Computed properties of Hf3W3C2N4 (P321)

Hf3W3C2N4 was derived from HfWN2 (P-6m2; itself made from NbN by substitution) by replacing 33.3% of the N by C in an ordered pattern.

Method
LDA: plane-wave DFT, gave the structure
PET-OMAD-S: machine-learned potential, relaxed for itself
r2SCAN: meta-GGA DFT, relaxed for itself

Computing times, on virtual CPUs of a shared Intel Xeon (Granite Rapids) server
Method | k-points | One run
LDA | 8×8×6 | 2.1 min on 1 CPU
r2SCAN | 8×8×6 | 70 s on 1 CPU
PET-OMAD-S | n/a | under 1 s on 1 CPU
One run is the wall time to compute the 12-atom cell from scratch, at fixed geometry with those k-points, plus any analysis of its bands, orbitals and charges, which differs between methods.

The density of states is a broadened average over interpolated bands, and can be 20% or more from the value at the Fermi level itself. The formation energy's elemental references include diamond-cubic C.

Properties
Formation energy (eV/atom): LDA gives −0.989, PET-OMAD-S gives −0.862, r2SCAN gives −0.813
Volume per atom (Å³): LDA gives 10.70, PET-OMAD-S gives 10.94, r2SCAN gives 11.09
Bulk modulus (GPa): PET-OMAD-S gives 289
Density of states within 0.4 eV of E_F (states/eV per atom): LDA gives 0.32, r2SCAN gives 0.33

It has no band gap in LDA, and the states at the Fermi level are mainly Hf d.

Stability
At 0 K, PET-OMAD-S finds no imaginary vibration in a supercell of 48 atoms. Its LDA energy of mixing from HfWN2 and HfWC2 in the P-6m2 structure is −82 meV/atom.

Structure
data_Hf3W3C2N4
_symmetry_space_group_name_H-M 'P321'
_symmetry_Int_Tables_number 150
_cell_length_a 5.078
_cell_length_b 5.078
_cell_length_c 5.752
_cell_angle_alpha 90
_cell_angle_beta 90
_cell_angle_gamma 120
loop_
_atom_site_label
_atom_site_fract_x
_atom_site_fract_y
_atom_site_fract_z
C1 0.3333 0.6667 0.27
N1 0.6667 0.3333 0.2699
N2 0 0 0.2706
Hf1 0 0.3329 0
W1 0 0.3336 0.5